Trigonal CaNi2InZn2 from first principles

This crystal was built from CaAu2AgZn2 (P-3m1) by replacing Au by Ni, then replacing Ag by In.

Method
Structure relaxed by r2SCAN in our DFT code. Relaxed separately: the hybrid HSE06 (our DFT code), PBEsol (our DFT code) and the machine-learned potential MACE-MPA-0.

Computing times, on virtual CPUs of a shared AMD EPYC server
Method | k-points | One run
r2SCAN (our DFT code) | 11×11×6 | 47 s on 1 CPU
PBEsol (our DFT code) | 11×11×6 | 29 s on 1 CPU
r2SCAN (our DFT code, second run) | 11×11×6 | 34 s on 1 CPU
HSE06 (our DFT code) | 9×9×5 | 38 s on 6 CPUs
HSE03 (our DFT code) | 9×9×5 | 38 s on 6 CPUs
MACE-MPA-0 | n/a | under 1 s on 1 CPU
PBEsol+DMFT (w2dynamics) | 12×12×6 | not given
One run is the wall time to compute the 6-atom cell from scratch, at fixed geometry with those k-points, plus any analysis of its bands, orbitals and charges, which differs between methods. DMFT's k-points and times are for primitive cells, which can have fewer atoms, and one run covers its bands and all the iterations of its loop.

The properties listed below are for a state with no moment on Ni. HSE06 tends to make a metal's bands too wide and its moments too large, so a GGA is often nearer to measurement. The density of states is a broadened average over interpolated bands, and can be 20% or more from the value at the Fermi level itself.

Properties
Property | r2SCAN | HSE06 | PBEsol | MACE-MPA-0
Formation energy (eV/atom) | −0.197 | −0.198 | −0.190 | −0.190
Volume per atom (Å³) | 17.44 | 17.82 | 17.01 | 17.91
Bulk modulus (GPa) | n/a | 65 | 73 | 65
Density of states at E_F (states/eV per atom) | 0.38 | 0.31 | 0.42 | n/a
Shear modulus (GPa) | n/a | 30 | 37 | 32
Debye temperature from elasticity (K) | n/a | 277 | 307 | 287
Highest phonon at Γ (cm⁻¹) | 209 | 198 | 213 | 178

It has no band gap in r2SCAN. It has none in HSE06 or HSE03 either. VdW-DF2 in the program VASP disagrees on the volume per atom, giving 19.42 Å³. Dynamical mean-field theory (PBEsol+DMFT in w2dynamics; U = 8.5 eV and J = 0.93 eV on Ni d) describes the paramagnet at 600 K. Such results depend on U and J. The paramagnet is a Fermi liquid. It has a mass enhancement of 1.2 and no large unscreened d moment.

Stability
At 0 K, r2SCAN finds no imaginary vibration at the zone centre.

Structure
The crystal is trigonal (P-3m1). Its primitive cell in fractional coordinates:
a, b, c = 4.214, 4.214, 6.804 Å; α, β, γ = 90°, 90°, 120°
Ca 0 0 0
Zn 0.3333 0.6667 0.7131
Zn 0.6667 0.3333 0.2869
In 0 0 0.5
Ni 0.3333 0.6667 0.335
Ni 0.6667 0.3333 0.665